Relaxed structures: Ga2AsSb

In Ga2AsSb, one Sb atom in 9 was replaced by Si, Ge or Te. All runs used one cell of 36 atoms, in which the atoms and the lattice relaxed.

Si substituting for Sb in Ga2AsSb (P3m1), 1 in 9, relaxed in r2SCAN (VASP):
{"group": "R3m", "cell": {"a": 12.377, "c": 20.605}, "sites": [["As", "9b", 0.1098, 0.2197, 0.2368], ["As", "9b", 0.1105, 0.5553, 0.5693], ["As", "9b", 0.1105, 0.2211, 0.5669], ["Ga", "3a", 0, 0, 0.2835], ["Ga", "3a", 0, 0, 0.606], ["Ga", "3a", 0, 0, 0.9391], ["Ga", "9b", 0.1023, 0.2046, 0.4467], ["Ga", "9b", 0.1106, 0.5553, 0.4505], ["Ga", "9b", 0.1111, 0.5555, 0.7843], ["Ga", "18c", 0.0016, 0.3347, 0.2727], ["Sb", "3a", 0, 0, 0.068], ["Sb", "3a", 0, 0, 0.7348], ["Sb", "18c", 0.0012, 0.3317, 0.4018], ["Si", "3a", 0, 0, 0.4018]]}

Si substituting for Sb in Ga2AsSb (P3m1), 1 in 9, relaxed in PBEsol (GPAW):
{"group": "R3m", "cell": {"a": 12.412, "c": 20.543}, "sites": [["As", "9b", 0.1097, 0.2195, 0.2371], ["As", "9b", 0.1104, 0.5552, 0.57], ["As", "9b", 0.1107, 0.2213, 0.5676], ["Ga", "3a", 0, 0, 0.2826], ["Ga", "3a", 0, 0, 0.6058], ["Ga", "3a", 0, 0, 0.9389], ["Ga", "9b", 0.1028, 0.2055, 0.4467], ["Ga", "9b", 0.1106, 0.5553, 0.4501], ["Ga", "9b", 0.1108, 0.5554, 0.7836], ["Ga", "18c", 0.0016, 0.3344, 0.2726], ["Sb", "3a", 0, 0, 0.068], ["Sb", "3a", 0, 0, 0.7349], ["Sb", "18c", 0.0014, 0.3318, 0.4019], ["Si", "3a", 0, 0, 0.4017]]}

Ge substituting for Sb in Ga2AsSb (P3m1), 1 in 9, relaxed in r2SCAN (VASP):
{"group": "R3m", "cell": {"a": 12.391, "c": 20.627}, "sites": [["As", "9b", 0.1101, 0.2201, 0.2364], ["As", "9b", 0.1106, 0.5553, 0.5693], ["As", "9b", 0.1107, 0.2213, 0.5675], ["Ga", "3a", 0, 0, 0.2818], ["Ga", "3a", 0, 0, 0.6062], ["Ga", "3a", 0, 0, 0.9392], ["Ga", "9b", 0.1036, 0.2071, 0.4475], ["Ga", "9b", 0.1105, 0.5552, 0.4504], ["Ga", "9b", 0.1109, 0.5554, 0.7839], ["Ga", "18c", 0.0014, 0.3343, 0.2728], ["Ge", "3a", 0, 0, 0.4014], ["Sb", "3a", 0, 0, 0.068], ["Sb", "3a", 0, 0, 0.735], ["Sb", "18c", 0.0012, 0.3319, 0.4017]]}

Ge substituting for Sb in Ga2AsSb (P3m1), 1 in 9, relaxed in PBEsol (GPAW):
{"group": "R3m", "cell": {"a": 12.402, "c": 20.631}, "sites": [["As", "9b", 0.11, 0.22, 0.2365], ["As", "9b", 0.1106, 0.5553, 0.5697], ["As", "9b", 0.1108, 0.2215, 0.5679], ["Ga", "3a", 0, 0, 0.2809], ["Ga", "3a", 0, 0, 0.6063], ["Ga", "3a", 0, 0, 0.9392], ["Ga", "9b", 0.1039, 0.2078, 0.448], ["Ga", "9b", 0.1107, 0.5553, 0.7836], ["Ga", "9b", 0.1108, 0.5554, 0.4504], ["Ga", "18c", 0.0014, 0.334, 0.2728], ["Ge", "3a", 0, 0, 0.4007], ["Sb", "3a", 0, 0, 0.0678], ["Sb", "3a", 0, 0, 0.7348], ["Sb", "18c", 0.0012, 0.3319, 0.4015]]}

Te substituting for Sb in Ga2AsSb (P3m1), 1 in 9, relaxed in r2SCAN (VASP):
{"group": "R3m", "cell": {"a": 12.546, "c": 20.615}, "sites": [["As", "9b", 0.1087, 0.5543, 0.9035], ["As", "9b", 0.1104, 0.5552, 0.2368], ["As", "9b", 0.1108, 0.5554, 0.5692], ["Ga", "3a", 0, 0, 0.2668], ["Ga", "3a", 0, 0, 0.6059], ["Ga", "3a", 0, 0, 0.9389], ["Ga", "9b", 0.1027, 0.5513, 0.1178], ["Ga", "9b", 0.1107, 0.2214, 0.1171], ["Ga", "9b", 0.1109, 0.2218, 0.783], ["Ga", "18c", 0.0005, 0.3326, 0.9389], ["Sb", "3a", 0, 0, 0.0691], ["Sb", "3a", 0, 0, 0.7355], ["Sb", "18c", 0.0001, 0.3317, 0.0683], ["Te", "3a", 0, 0, 0.4027]]}

Te substituting for Sb in Ga2AsSb (P3m1), 1 in 9, relaxed in PBEsol (GPAW):
{"group": "R3m", "cell": {"a": 12.539, "c": 20.572}, "sites": [["As", "9b", 0.1088, 0.5544, 0.5706], ["As", "9b", 0.1105, 0.5553, 0.9037], ["As", "9b", 0.111, 0.222, 0.5695], ["Ga", "3a", 0, 0, 0.2725], ["Ga", "3a", 0, 0, 0.6059], ["Ga", "3a", 0, 0, 0.9339], ["Ga", "9b", 0.1026, 0.5513, 0.784], ["Ga", "9b", 0.1106, 0.2212, 0.7836], ["Ga", "9b", 0.1107, 0.2214, 0.4493], ["Ga", "18c", 0.0003, 0.3324, 0.6057], ["Sb", "3a", 0, 0, 0.4018], ["Sb", "3a", 0, 0, 0.7356], ["Sb", "18c", 0.0019, 0.3352, 0.4015], ["Te", "3a", 0, 0, 0.0691]]}
